Relaxed structures from a DFT study of C on Sb's site in AlSb (F-43m)

They can include metastable forms and reference structures, such as a clean host or a free molecule. Learned potentials proposed many of the starting structures, and made any amorphous part.

A periodic cell (Al27CSb26, charge -2, net moment 1 μB), relaxed in DD-RSH-CAM:
54
Lattice="9.2372 0 -9.2372 0 9.2372 -9.2372 9.2372 9.2372 0" pbc="T T T"
Al 15.402 15.405 -18.449
Al 9.591 9.575 -18.118
Al 11.972 11.894 -18.131
Sb 13.761 13.766 -17.006
Sb 17.022 17.034 -16.957
C 10.779 10.76 -16.936
Al 11.962 9.576 -15.759
Al 9.576 11.892 -15.75
Al 9.229 6.191 -15.383
Al 6.199 9.242 -15.365
Al 15.356 12.334 -15.406
Al 12.322 15.344 -15.393
Sb 13.766 10.75 -13.95
Sb 10.707 13.766 -13.958
Sb 10.805 7.799 -13.945
Sb 7.787 10.849 -13.944
Sb 16.937 13.849 -13.858
Sb 13.85 16.932 -13.861
Al 9.211 9.241 -12.361
Al 12.308 12.334 -12.362
Al 9.247 3.101 -12.271
Al 6.16 6.157 -12.316
Al 12.29 6.168 -12.321
Al 3.111 9.242 -12.272
Al 15.398 9.28 -12.316
Al 6.157 12.273 -12.319
Al 9.267 15.404 -12.315
Sb 7.706 7.696 -10.772
Sb 13.861 7.709 -10.781
Sb 10.771 10.78 -10.795
Sb 13.855 13.849 -10.778
Sb 7.69 13.869 -10.789
Sb 10.849 4.53 -10.677
Sb 4.536 10.848 -10.685
Sb 17.027 10.753 -10.684
Sb 10.755 17.032 -10.69
Al 6.122 9.242 -9.263
Al 6.2 3.1 -9.229
Al 9.234 6.106 -9.24
Al 3.094 6.19 -9.247
Al 12.315 9.248 -9.234
Al 9.236 12.326 -9.244
Sb 10.778 7.687 -7.699
Sb 4.534 7.799 -7.673
Sb 7.688 10.781 -7.705
Sb 13.874 10.782 -7.691
Sb 10.779 13.876 -7.697
Sb 7.795 4.529 -7.627
Al 3.084 3.087 -6.152
Al 6.154 6.168 -6.185
Al 9.245 9.248 -6.159
Sb 4.628 4.633 -4.609
Sb 7.696 7.708 -4.615
Sb 10.786 10.782 -4.597

A periodic cell (Al27CSb26, net moment 1 μB), relaxed in DD-RSH-CAM:
54
Lattice="9.2372 0 -9.2372 0 9.2372 -9.2372 9.2372 9.2372 0" pbc="T T T"
Al 15.396 15.414 -18.453
Al 9.589 9.584 -18.122
Al 11.975 11.962 -18.135
Sb 13.765 13.761 -16.992
Sb 17.028 17.024 -16.956
C 10.78 10.789 -16.935
Al 11.965 9.581 -15.75
Al 9.578 11.96 -15.743
Al 9.228 6.187 -15.382
Al 6.186 9.239 -15.377
Al 15.356 12.334 -15.396
Al 12.319 15.357 -15.395
Sb 13.763 10.728 -13.955
Sb 10.721 13.762 -13.951
Sb 10.803 7.785 -13.946
Sb 7.781 10.816 -13.94
Sb 16.934 13.838 -13.858
Sb 13.85 16.92 -13.863
Al 12.32 12.334 -12.363
Al 9.235 3.1 -12.277
Al 12.3 6.176 -12.312
Al 3.1 9.239 -12.287
Al 9.22 9.238 -12.345
Al 15.397 9.275 -12.316
Al 6.162 12.314 -12.313
Al 9.263 15.414 -12.318
Al 15.394 15.395 -12.319
Sb 7.701 7.681 -10.776
Sb 13.857 7.709 -10.774
Sb 10.775 10.775 -10.799
Sb 13.854 13.838 -10.78
Sb 7.704 13.866 -10.775
Sb 10.829 4.528 -10.686
Sb 17.031 10.734 -10.681
Sb 4.54 10.814 -10.691
Sb 10.757 17.023 -10.685
Al 6.136 9.238 -9.254
Al 6.196 3.099 -9.241
Al 9.235 6.125 -9.24
Al 3.094 6.187 -9.248
Al 12.308 9.256 -9.229
Al 9.244 12.323 -9.235
Sb 10.779 7.676 -7.698
Sb 4.53 7.787 -7.675
Sb 7.683 10.775 -7.7
Sb 13.876 10.774 -7.696
Sb 10.78 13.868 -7.696
Sb 7.789 4.525 -7.648
Al 3.079 3.085 -6.158
Al 6.164 6.178 -6.177
Al 9.249 9.255 -6.166
Sb 4.621 4.628 -4.619
Sb 7.703 7.708 -4.618
Sb 10.781 10.774 -4.597

A periodic cell (Al27CSb26, charge +1), relaxed in DD-RSH-CAM:
54
Lattice="9.2372 0 -9.2372 0 9.2372 -9.2372 9.2372 9.2372 0" pbc="T T T"
Sb 16.955 16.937 -16.884
C 11.433 11.429 -16.586
Sb 13.217 13.188 -16.62
Al 12.225 9.815 -15.64
Al 9.826 12.216 -15.634
Al 15.364 12.216 -15.323
Al 12.217 15.346 -15.333
Sb 10.853 7.913 -14.011
Sb 7.896 10.867 -14.019
Sb 16.893 13.892 -13.923
Sb 13.89 16.891 -13.935
Sb 13.851 10.758 -13.716
Sb 10.742 13.855 -13.711
Al 9.249 9.267 -12.372
Al 6.17 6.176 -12.316
Al 12.365 12.367 -12.197
Sb 10.754 4.561 -10.826
Sb 7.731 7.72 -10.824
Sb 13.728 7.663 -10.774
Sb 4.563 10.724 -10.844
Sb 10.774 10.78 -10.764
Sb 16.892 10.865 -10.818
Sb 7.636 13.719 -10.753
Sb 10.845 16.886 -10.811
Sb 13.918 13.919 -10.693
Al 9.217 6.121 -9.297
Al 6.141 9.216 -9.304
Al 2.699 11.914 -9.254
Al 12.278 9.253 -9.183
Al 9.256 12.281 -9.175
Al 6.215 3.147 -9.147
Al 3.142 6.207 -9.146
Sb 10.75 7.646 -7.715
Sb 7.649 10.749 -7.711
Sb 13.881 10.784 -7.71
Sb 10.793 13.87 -7.698
Sb 7.871 4.562 -7.617
Sb 4.567 7.875 -7.642
Al 6.174 6.177 -6.21
Al 9.208 9.201 -6.193
Al 12.318 12.298 -6.179
Al 6.193 0.074 -6.132
Al 0.089 6.18 -6.12
Sb 4.622 4.634 -4.683
Sb 10.751 10.751 -4.679
Sb 7.679 7.688 -4.605
Al 6.143 3.022 -3.209
Al 3.019 6.157 -3.203
Al 12.323 9.195 -3.196
Al 9.218 12.332 -3.185
Al 9.136 6.143 -3.018
Al 6.142 9.164 -3.029
Al 8.998 9.01 -0.322
Al 6.337 6.358 -0.24

A periodic cell (Al27CSb26, charge -3), relaxed in DD-RSH-CAM:
54
Lattice="9.2372 0 -9.2372 0 9.2372 -9.2372 9.2372 9.2372 0" pbc="T T T"
Al 15.398 15.398 -18.448
Al 9.582 9.563 -18.116
Al 11.942 11.82 -18.113
Sb 13.739 13.75 -17.054
Sb 17.013 17.034 -16.977
C 10.768 10.712 -16.947
Al 11.945 9.569 -15.785
Al 9.58 11.82 -15.794
Al 9.223 6.203 -15.386
Al 6.208 9.244 -15.361
Al 15.326 12.342 -15.417
Al 12.319 15.309 -15.397
Sb 10.815 7.809 -13.956
Sb 13.758 10.728 -13.959
Sb 7.79 10.879 -13.961
Sb 10.658 13.748 -13.985
Sb 16.935 13.839 -13.865
Sb 13.84 16.927 -13.87
Al 9.195 9.245 -12.384
Al 12.297 12.344 -12.395
Al 9.25 3.109 -12.253
Al 12.262 6.158 -12.336
Al 3.117 9.244 -12.259
Al 15.389 9.273 -12.324
Al 6.146 12.24 -12.33
Al 9.269 15.398 -12.321
Al 15.391 15.388 -12.322
Sb 7.707 7.689 -10.774
Sb 13.845 7.697 -10.789
Sb 10.768 10.782 -10.814
Sb 13.845 13.839 -10.781
Sb 7.676 13.862 -10.805
Sb 10.884 4.51 -10.659
Sb 17.019 10.735 -10.693
Sb 4.522 10.878 -10.679
Sb 10.733 17.035 -10.695
Al 3.092 6.204 -9.254
Al 6.103 9.244 -9.279
Al 9.226 12.326 -9.255
Al 6.217 3.108 -9.227
Al 9.229 6.072 -9.244
Al 12.306 9.244 -9.24
Sb 10.774 7.666 -7.703
Sb 4.526 7.81 -7.664
Sb 7.671 10.782 -7.707
Sb 13.876 10.781 -7.698
Sb 10.772 13.881 -7.706
Sb 7.807 4.512 -7.592
Al 3.08 3.087 -6.156
Al 6.135 6.16 -6.213
Al 9.241 9.244 -6.167
Sb 4.624 4.63 -4.612
Sb 7.687 7.697 -4.631
Sb 10.779 10.78 -4.592
